Relaxed structures: Ba3PbO

In Ba3PbO, one Pb atom in 7 was replaced by As or Sb. All runs used one cell of 35 atoms, in which the atoms and the lattice relaxed.

As substituting for Pb in Ba3PbO (Pm-3m), 1 in 7, relaxed in r2SCAN (VASP):
{"group": "R-3", "cell": {"a": 20.433, "c": 9.457}, "sites": [["As", "3a", 0, 0, 0], ["Ba", "9e", 0, 0.5, 0], ["Ba", "18f", 0.0238, 0.6189, 0.3335], ["Ba", "18f", 0.0244, 0.1186, 0.3317], ["Ba", "18f", 0.0712, 0.8582, 0.9994], ["O", "3b", 0, 0, 0.5], ["O", "18f", 0.0473, 0.2367, 0.1659], ["Pb", "18f", 0.048, 0.2375, 0.6668]]}

As substituting for Pb in Ba3PbO (Pm-3m), 1 in 7, relaxed in PBEsol (Quantum ESPRESSO):
{"group": "R-3", "cell": {"a": 20.218, "c": 9.35}, "sites": [["As", "3a", 0, 0, 0], ["Ba", "9e", 0, 0.5, 0], ["Ba", "18f", 0.0238, 0.619, 0.3335], ["Ba", "18f", 0.0243, 0.1183, 0.331], ["Ba", "18f", 0.071, 0.8584, 0.9995], ["O", "3b", 0, 0, 0.5], ["O", "18f", 0.0474, 0.237, 0.166], ["Pb", "18f", 0.048, 0.2377, 0.6667]]}

Sb substituting for Pb in Ba3PbO (Pm-3m), 1 in 7, relaxed in r2SCAN (VASP):
{"group": "R-3", "cell": {"a": 20.488, "c": 9.482}, "sites": [["Ba", "9e", 0, 0.5, 0], ["Ba", "18f", 0.0239, 0.6193, 0.3325], ["Ba", "18f", 0.0245, 0.1196, 0.334], ["Ba", "18f", 0.072, 0.8568, 0.9991], ["O", "3b", 0, 0, 0.5], ["O", "18f", 0.0474, 0.2373, 0.1663], ["Pb", "18f", 0.0478, 0.2376, 0.6671], ["Sb", "3a", 0, 0, 0]]}

Sb substituting for Pb in Ba3PbO (Pm-3m), 1 in 7, relaxed in PBEsol (Quantum ESPRESSO):
{"group": "R-3", "cell": {"a": 20.265, "c": 9.371}, "sites": [["Ba", "9e", 0, 0.5, 0], ["Ba", "18f", 0.0239, 0.6192, 0.3328], ["Ba", "18f", 0.0244, 0.1193, 0.3333], ["Ba", "18f", 0.0717, 0.8572, 0.9993], ["O", "3b", 0, 0, 0.5], ["O", "18f", 0.0475, 0.2373, 0.1663], ["Pb", "18f", 0.0478, 0.2378, 0.667], ["Sb", "3a", 0, 0, 0]]}
